Crystal record: BaIn2Te3Se (C2)

BaIn2Te3Se was built from BaIn2Te4 (I422) by replacing 25% of the Te by Se in an ordered pattern.

How was it computed?
The DFT code relaxed the cell in HSE06, with the DFT code's soft PAW datasets, plane waves to 420 eV, Gaussian smearing of 0.02 eV, and energies, forces and stresses corrected to twice the k-points along each axis by r2SCAN's change. A copy was also relaxed with r2SCAN, r2SCAN+SOC and the machine-learned potential MACE-MPA-0.

Computing times, on virtual CPUs of a shared AMD EPYC server
Method | k-points | One run
HSE06 | 4×4×4 | 1.8 min on 2 CPUs
r2SCAN | 5×5×5 | 1.9 min on 1 CPU
r2SCAN+SOC | 5×5×5 | 2.4 min on 2 CPUs
MACE-MPA-0 | n/a | under 1 s on 1 CPU
One run is the wall time to compute the 7-atom cell from scratch, at fixed geometry with those k-points, plus any analysis of its bands, orbitals and charges, which differs between methods. Semilocal runs correct the energies, forces and stresses of HSE06 for a coarse k-mesh, and a single run's time leaves them out.

Where are the atoms?
data_BaIn2Te3Se
_symmetry_space_group_name_H-M 'C2'
_symmetry_Int_Tables_number 5
_cell_length_a 7.052
_cell_length_b 12.147
_cell_length_c 6.894
_cell_angle_alpha 90
_cell_angle_beta 119.02
_cell_angle_gamma 90
loop_
_atom_site_label
_atom_site_fract_x
_atom_site_fract_y
_atom_site_fract_z
In1 0.2466 0.2458 0.5045
Se1 0 0.0833 0.5
Te1 0.3265 0.2474 0.1433
Te2 0 0.4281 0.5
Ba1 0 0.0023 0

What does the calculation predict?
Property | HSE06 | r2SCAN | r2SCAN+SOC | MACE-MPA-0
Band gap (eV) | 1.95 | 1.51 | 1.34 | n/a
Formation energy (eV/atom) | −0.988 | −1.026 | −1.022 | −0.846
Volume per atom (Å³) | 36.88 | 37.05 | 37.05 | 38.11
Bulk modulus (GPa) | n/a | n/a | n/a | 20
Harmonic-mean electron mass (m_e) | n/a | 0.299 | 0.303 | n/a
Harmonic-mean hole mass (m_e) | n/a | 0.74 | 0.53 | n/a

In HSE06 the gap is indirect.

What is known of its stability?
At 0 K, HSE06 finds no imaginary vibration at the zone centre. Its HSE06 energy of mixing from BaIn2Te4 and BaIn2Se4 in the I422 structure is +10 meV/atom.